Computed properties of Ti2W2CoAl7 (Imm2)

This crystal was derived from Ti2Ta2CoAl7 (Imm2; itself made from TiAl2 by substitution) by replacing Ta by W.

How was it computed?
r2SCAN: meta-GGA DFT (VASP), gave the structure
PBEsol: plane-wave DFT (VASP), relaxed for itself
SevenNet-l3i5: machine-learned potential, relaxed for itself

Computing times, on virtual CPUs of a shared Intel Xeon server
Method | k-points | One run
r2SCAN (VASP) | 8×8×8 | not given
PBEsol (VASP) | 8×8×8 | not given
MS0 (VASP) | 8×8×8 | not given
SevenNet-l3i5 | n/a | under 1 s on 1 CPU
PBEsol+DMFT (w2dynamics) | 10×10×10 | 10 min on 16 CPUs
One run is the wall time to compute the 12-atom cell from scratch, at fixed geometry with those k-points, plus any analysis of its bands, orbitals and charges, which differs between methods. DMFT's k-points and times are for primitive cells, which can have fewer atoms, and one run covers its bands and all the iterations of its loop.

The properties listed below are for a state with no moment on Co. The density of states is a broadened average over interpolated bands, and can be 20% or more from the value at the Fermi level itself.

Where are the atoms?
The crystal is orthorhombic (Imm2). Its primitive cell in POSCAR format:
Ti2W2CoAl7
1.0
0 3.9369 0
3.8649 0 0
-1.9325 1.9685 -11.5927
Al Ti Co W
7 2 1 2
Direct
0.4214 0.5786 0.1572
0.2507 0.7493 0.4985
0.7505 0.2495 0.499
0.8368 0.6632 0.3265
0.6629 0.8371 0.6742
0.5003 0.9997 0.9993
0.5789 0.4211 0.8422
0.921 0.079 0.1581
0.079 0.921 0.8419
0.9955 0.5045 0.009
0.1704 0.3296 0.6592
0.3326 0.1674 0.3349

What is known of its stability?
At 0 K, SevenNet-l3i5 finds it unstable, with imaginary vibration in a supercell of 48 atoms (down to 33i cm⁻¹).

What does the calculation predict?
Property | Method and value
Formation energy (eV/atom) | r2SCAN gives −0.208, PBEsol gives −0.197, SevenNet-l3i5 gives −0.254
Volume per atom (Å³) | r2SCAN gives 14.70, PBEsol gives 14.61, SevenNet-l3i5 gives 14.83
Bulk modulus (GPa) | SevenNet-l3i5 gives 149
Density of states within 0.4 eV of E_F (states/eV per atom) | r2SCAN gives 0.67, PBEsol gives 0.73

It has no band gap in r2SCAN. The force field EAM disagrees on the volume per atom, giving 16.47 Å³. Dynamical mean-field theory (PBEsol+DMFT in w2dynamics; U = 7.3 eV and J = 0.88 eV on Co d; U = 3.7 eV and J = 0.57 eV on Ti d) describes the paramagnet at 600 K. Such results depend on U and J. The paramagnet is a Fermi liquid. It has a mass enhancement of 1.2 and no large unscreened d moment.